Monoclinic WNbSSe3 from first principles

WNbSSe3 was derived from WMoSSe3 (C2/m; itself made from WSe2 by substitution) by replacing Mo by Nb.

Method
r2SCAN+D3(BJ): meta-GGA DFT (VASP), gave the structure
rev-vdW-DF2: plane-wave DFT (VASP), relaxed for itself

Computing times, on virtual CPUs of a shared Intel Xeon server
Method | k-points | One run
r2SCAN+D3(BJ) (VASP) | 9×6×9 | 2.8 min on 16 CPUs
rev-vdW-DF2 (VASP) | 9×6×9 | 3.9 min on 16 CPUs
HSE06+D3(BJ) (VASP) | 5×3×5 | 80 min on 16 CPUs
One run is the wall time to compute the 12-atom cell from scratch, at fixed geometry with those k-points, plus any analysis of its bands, orbitals and charges, which differs between methods.

The formation energy's elemental references include the S8 molecule. The density of states is a broadened average over interpolated bands, and can be 20% or more from the value at the Fermi level itself.

Structure
Monoclinic, C2/m (No. 12), with a = 26.107 Å, b = 3.347 Å, c = 5.804 Å, β = 102.2°
S 4i (0.3150, 0, 0.651)
Se 4i (0.0615, 0, 0.721), 4i (0.8070, 0, 0.155), 4i (0.5613, 0, 0.229)
Nb 4i (0.3727, 0, 0.046)
W 4i (0.1269, 0, 0.454)

Properties
Property | r2SCAN+D3(BJ) | rev-vdW-DF2
Formation energy (eV/atom) | −0.862 | −0.791
Volume per atom (Å³) | 20.66 | 20.59
Density of states within 0.4 eV of E_F (states/eV per atom) | 0.53 | 0.58

It has no band gap in r2SCAN+D3(BJ), and the states at the Fermi level are mainly W d and Nb d. The tight-binding model GFN1-xTB disagrees on the density of states within 0.4 eV of E_F, giving 0.84 states/eV per atom.